Relaxed structures: Ni2Si

The outermost plane of Ni on both faces of a (100) film of Ni2Si was replaced by Co, Pd or Pt. The film has 15 atoms in its cell. They relaxed, at the in-plane lattice that an earlier step gave it.

A (100) film of Ni2Si, about 8 Å thick, relaxed in PBEsol (VASP):
15
Lattice="3.3918 0 0 0 5.8207 0 0 0 19.7847" pbc="T T F"
Ni 1.696 5.813 6.437
Si 0 1.49 6.484
Ni 0 3.663 6.929
Ni 0 0.033 8.18
Ni 1.696 2.074 8.183
Si 1.696 4.336 8.216
Ni 1.696 0.037 9.892
Si 0 1.553 9.892
Ni 0 3.772 9.892
Ni 0 0.033 11.605
Ni 1.696 2.074 11.601
Si 1.696 4.336 11.569
Ni 0 3.663 12.856
Si 0 1.49 13.301
Ni 1.696 5.813 13.348

A (100) film of Ni2Si, about 8 Å thick, relaxed in LDA (our DFT code):
15
Lattice="3.3918 0 0 0 5.8207 0 0 0 19.7847" pbc="T T F"
Ni 1.696 0.018 6.522
Si 0 1.489 6.567
Ni 0 3.645 7.023
Ni 0 0.019 8.219
Ni 1.696 2.081 8.224
Si 1.696 4.337 8.249
Ni 1.696 0.047 9.892
Si 0 1.551 9.892
Ni 0 3.761 9.892
Si 1.696 4.337 11.536
Ni 0 0.019 11.566
Ni 1.696 2.081 11.56
Ni 0 3.645 12.762
Si 0 1.489 13.218
Ni 1.696 0.018 13.263

A (100) film of Ni2Si, about 8 Å thick, relaxed in r2SCAN (our DFT code):
15
Lattice="3.3918 0 0 0 5.8207 0 0 0 19.7847" pbc="T T F"
Ni 1.696 0.004 6.426
Si 0 1.489 6.472
Ni 0 3.658 6.925
Ni 0 0.033 8.172
Ni 1.696 2.08 8.179
Si 1.696 4.34 8.202
Ni 1.696 0.027 9.892
Si 0 1.543 9.892
Ni 0 3.761 9.892
Ni 0 0.033 11.613
Ni 1.696 2.08 11.605
Si 1.696 4.34 11.583
Ni 0 3.658 12.86
Si 0 1.489 13.313
Ni 1.696 0.004 13.359

A (100) film of Ni2Si, about 8 Å thick, with Co for the outermost Ni, spin-polarized, relaxed in PBEsol (VASP):
15
Lattice="3.3918 0 0 0 5.8207 0 0 0 19.905" pbc="T T F"
Si 0 1.479 6.528
Co 1.696 5.798 6.489
Ni 0 3.663 6.997
Ni 0 0.043 8.249
Ni 1.696 2.069 8.235
Si 1.696 4.345 8.272
Ni 1.696 0.046 9.953
Si 0 1.565 9.953
Ni 0 3.776 9.953
Si 1.696 4.345 11.633
Ni 0 0.043 11.656
Ni 1.696 2.069 11.67
Ni 0 3.663 12.908
Si 0 1.479 13.377
Co 1.696 5.798 13.416

A (100) film of Ni2Si, about 8 Å thick, with Co for the outermost Ni, spin-polarized, relaxed in LDA (our DFT code) (doubtful):
15
Lattice="3.3918 0 0 0 5.8207 0 0 0 19.905" pbc="T T F"
Co 1.696 0.019 6.583
Si 0 1.473 6.618
Ni 0 3.645 7.087
Ni 0 0.023 8.295
Ni 1.696 2.074 8.275
Si 1.696 4.347 8.301
Ni 1.696 0.054 9.953
Si 0 1.561 9.953
Ni 0 3.759 9.953
Ni 0 0.023 11.61
Ni 1.696 2.074 11.63
Si 1.696 4.347 11.604
Ni 0 3.645 12.818
Co 1.696 0.019 13.322
Si 0 1.473 13.287

A (100) film of Ni2Si, about 8 Å thick, with Co for the outermost Ni, spin-polarized, relaxed in r2SCAN (our DFT code) (doubtful):
15
Lattice="3.3918 0 0 0 5.8207 0 0 0 19.905" pbc="T T F"
Co 1.696 5.724 6.404
Si 0 1.515 6.497
Ni 0 3.664 7.029
Ni 0 0.063 8.215
Ni 1.696 2.074 8.213
Si 1.696 4.349 8.287
Ni 1.696 0.054 9.953
Si 0 1.563 9.953
Ni 0 3.783 9.953
Si 1.696 4.349 11.618
Ni 0 0.063 11.69
Ni 1.696 2.074 11.692
Ni 0 3.664 12.876
Si 0 1.515 13.408
Co 1.696 5.724 13.501

A (100) film of Ni2Si, about 8 Å thick, with Pd for the outermost Ni, relaxed in PBEsol (VASP):
15
Lattice="3.3918 0 0 0 5.8207 0 0 0 19.905" pbc="T T F"
Pd 1.696 5.714 6.253
Si 0 1.521 6.523
Ni 0 3.639 7.033
Ni 0 0.06 8.222
Ni 1.696 2.094 8.276
Si 1.696 4.352 8.294
Ni 1.696 0.056 9.953
Si 0 1.568 9.953
Ni 0 3.795 9.953
Ni 1.696 2.094 11.629
Si 1.696 4.352 11.611
Ni 0 0.06 11.684
Ni 0 3.639 12.872
Si 0 1.521 13.382
Pd 1.696 5.714 13.652

A (100) film of Ni2Si, about 8 Å thick, with Pd for the outermost Ni, relaxed in LDA (our DFT code):
15
Lattice="3.3918 0 0 0 5.8207 0 0 0 19.905" pbc="T T F"
Pd 1.696 5.736 6.342
Si 0 1.524 6.606
Ni 0 3.632 7.115
Ni 0 0.046 8.263
Ni 1.696 2.098 8.312
Si 1.696 4.348 8.328
Ni 1.696 0.064 9.953
Si 0 1.565 9.953
Ni 0 3.782 9.953
Ni 0 0.046 11.642
Ni 1.696 2.098 11.593
Si 1.696 4.348 11.577
Ni 0 3.632 12.791
Si 0 1.524 13.299
Pd 1.696 5.736 13.563

A (100) film of Ni2Si, about 8 Å thick, with Pd for the outermost Ni, relaxed in r2SCAN (our DFT code):
15
Lattice="3.3918 0 0 0 5.8207 0 0 0 19.905" pbc="T T F"
Pd 1.696 5.722 6.227
Si 0 1.524 6.52
Ni 0 3.635 7.028
Ni 0 0.06 8.212
Ni 1.696 2.102 8.283
Si 1.696 4.356 8.28
Ni 1.696 0.045 9.953
Si 0 1.557 9.953
Ni 0 3.783 9.953
Ni 1.696 2.102 11.622
Si 1.696 4.356 11.625
Ni 0 0.06 11.693
Ni 0 3.635 12.877
Si 0 1.524 13.385
Pd 1.696 5.722 13.678

A (100) film of Ni2Si, about 8 Å thick, with Pt for the outermost Ni, relaxed in PBEsol (VASP):
15
Lattice="3.3918 0 0 0 5.8207 0 0 0 19.905" pbc="T T F"
Pt 1.696 5.727 6.297
Si 0 1.522 6.446
Ni 0 3.644 7.004
Ni 0 0.065 8.224
Ni 1.696 2.093 8.278
Si 1.696 4.336 8.302
Ni 1.696 0.048 9.953
Si 0 1.569 9.953
Ni 0 3.791 9.953
Ni 1.696 2.093 11.627
Si 1.696 4.336 11.603
Ni 0 0.065 11.681
Ni 0 3.644 12.901
Si 0 1.522 13.459
Pt 1.696 5.727 13.608

A (100) film of Ni2Si, about 8 Å thick, with Pt for the outermost Ni, relaxed in LDA (our DFT code):
15
Lattice="3.3918 0 0 0 5.8207 0 0 0 19.905" pbc="T T F"
Pt 1.696 5.745 6.375
Si 0 1.525 6.531
Ni 0 3.637 7.086
Ni 0 0.051 8.265
Ni 1.696 2.099 8.317
Si 1.696 4.333 8.336
Ni 1.696 0.056 9.953
Si 0 1.566 9.953
Ni 0 3.779 9.953
Ni 0 0.051 11.64
Ni 1.696 2.099 11.588
Si 1.696 4.333 11.569
Ni 0 3.637 12.819
Si 0 1.525 13.374
Pt 1.696 5.745 13.53

A (100) film of Ni2Si, about 8 Å thick, with Pt for the outermost Ni, relaxed in r2SCAN (our DFT code):
15
Lattice="3.3918 0 0 0 5.8207 0 0 0 19.905" pbc="T T F"
Pt 1.696 5.738 6.278
Si 0 1.521 6.433
Ni 0 3.637 6.999
Ni 0 0.063 8.216
Ni 1.696 2.105 8.293
Si 1.696 4.34 8.287
Ni 1.696 0.036 9.953
Si 0 1.557 9.953
Ni 0 3.78 9.953
Ni 1.696 2.105 11.612
Si 1.696 4.34 11.618
Ni 0 0.063 11.689
Ni 0 3.637 12.906
Si 0 1.521 13.472
Pt 1.696 5.738 13.627
